Relaxed structures: CuBiS

In CuBiS, every Cu atom was replaced by Ag or Au. Each began in the structure of CuBiS, and the atoms and the lattice relaxed within its symmetry.

CuBiS (P1), relaxed in PBEsol (our DFT code):
6
Lattice="4.0092 0.0906 -0.0357 1.0108 5.5613 -0.0171 -0.0177 1.1056 6.1357" pbc="T T T"
S 4.109 2.669 0.583
Cu 2.109 3.152 1.434
S 2.076 4.038 3.5
Bi 2.027 1.203 3.805
Cu 4.093 4.067 4.491
Bi 1.063 6.632 6.101

CuBiS (P1), relaxed in r2SCAN+D3(BJ)-ATM (our DFT code):
6
Lattice="4.0526 0.1812 -0.0701 1.1456 5.6493 -0.1247 -0.0439 1.0082 6.151" pbc="T T T"
S 4.158 2.789 0.498
Cu 2.127 3.21 1.346
S 2.142 3.97 3.476
Bi 2.085 1.21 3.806
Cu 4.195 4.138 4.403
Bi 0.104 1.037 6.108

CuBiS (P1), relaxed in optB88-vdW (CP2K):
6
Lattice="4.1172 0.0633 -0.0074 0.9913 5.7744 -0.0401 0.0205 1.1132 6.2681" pbc="T T T"
Bi 0.063 0.04 0.038
S 4.22 2.772 0.561
Cu 2.161 3.235 1.428
S 2.118 4.043 3.572
Bi 2.129 1.214 3.98
Cu 4.168 4.196 4.552

AgBiS (P1), relaxed in PBEsol (our DFT code):
6
Lattice="4.3162 -0.2462 -0.2466 0.6017 5.6251 0.3027 -0.3953 1.5056 6.2078" pbc="T T T"
Bi 4.714 5.233 0.256
S 4.515 2.279 0.494
Ag 2.531 3.032 1.661
S 1.618 4.703 3.379
Bi 1.416 1.504 4.081
Ag 3.786 3.741 4.205

AgBiS (P1), relaxed in r2SCAN+D3(BJ)-ATM (our DFT code):
6
Lattice="4.3725 -0.3644 -0.1728 0.4537 5.7645 0.1989 -0.333 1.4271 6.1572" pbc="T T T"
Bi 4.584 5.271 0.236
S 4.463 2.11 0.512
Ag 2.441 2.953 1.612
S 1.651 4.763 3.306
Bi 1.528 1.394 4.117
Ag 3.808 3.789 4.145

AgBiS (P1), relaxed in optB88-vdW (CP2K):
6
Lattice="4.4485 -0.3246 -0.2088 0.5181 5.8556 0.1987 -0.3684 1.4436 6.268" pbc="T T T"
Bi 4.738 5.405 0.206
S 4.574 2.204 0.485
Ag 2.515 3.003 1.622
S 1.675 4.836 3.351
Bi 1.519 1.426 4.173
Ag 3.889 3.898 4.195

AuBiS (P1), relaxed in PBEsol (our DFT code):
6
Lattice="4.4223 0.4477 -0.0802 1.6075 6.0477 0.0884 -0.008 1.3079 5.9657" pbc="T T T"
Bi 5.833 6.153 0.397
S 3.96 2.719 0.674
Au 1.743 2.683 1.404
S 3.704 5.582 3.16
Au 1.559 4.776 3.632
Bi 1.901 1.86 4.327

AuBiS (P1), relaxed in r2SCAN+D3(BJ)-ATM (our DFT code):
6
Lattice="4.4226 0.44 -0.0755 1.5866 6.1063 0.0541 0.0072 1.2877 6.1473" pbc="T T T"
Bi 5.8 6.266 0.302
S 3.961 2.738 0.722
Au 1.744 2.69 1.451
S 3.698 5.579 3.281
Au 1.551 4.792 3.736
Bi 1.915 1.827 4.418

AuBiS (P1), relaxed in optB88-vdW (CP2K):
6
Lattice="4.4838 0.4381 -0.0735 1.5907 6.257 0.0481 0.0115 1.3155 6.1309" pbc="T T T"
Bi 5.86 6.445 0.349
S 4.013 2.84 0.659
Au 1.763 2.822 1.416
S 3.735 5.648 3.271
Au 1.556 4.864 3.781
Bi 1.952 1.815 4.384

AuBiS (P1), held on the lattice of CuBiS, relaxed in r2SCAN (our DFT code):
6
Lattice="4.0661 0.2009 -0.0727 1.1736 5.7055 -0.162 -0.0405 0.9781 6.2299" pbc="T T T"
S 0.808 2.276 0.382
Au 3.371 3.478 1.705
S 1.869 4.484 3.098
Bi 1.68 1.22 3.791
Au 3.351 3.97 4.818
Bi 5.021 6.718 5.849

AuBiS (P1), held on the lattice of CuBiS, relaxed in PBEsol (our DFT code):
6
Lattice="4.0088 0.094 -0.0379 1.0153 5.5599 -0.0213 -0.02 1.1011 6.1376" pbc="T T T"
S 0.784 2.262 0.445
Au 3.253 3.365 1.776
S 1.714 4.375 3.145
Bi 1.697 1.278 3.705
Au 3.244 3.918 4.845
Bi 4.792 6.554 5.984

AuBiS (P1), held on the lattice of CuBiS, relaxed in r2SCAN+D3(BJ)-ATM (our DFT code):
6
Lattice="4.0526 0.1821 -0.0704 1.1466 5.6495 -0.1245 -0.0442 1.0082 6.1507" pbc="T T T"
S 0.817 2.25 0.406
Au 3.346 3.446 1.703
S 1.823 4.46 3.07
Bi 1.675 1.239 3.73
Au 3.324 3.951 4.778
Bi 4.975 6.661 5.825

AuBiS (P1), held on the lattice of CuBiS, relaxed in optB88-vdW (CP2K):
6
Lattice="4.1166 0.0707 -0.012 1.0015 5.7752 -0.054 0.0155 1.0989 6.2706" pbc="T T T"
S 0.736 2.355 0.42
Au 3.33 3.465 1.816
S 1.806 4.503 3.222
Bi 1.771 1.235 3.817
Au 3.337 4.015 4.951
Bi 4.904 6.793 6.082
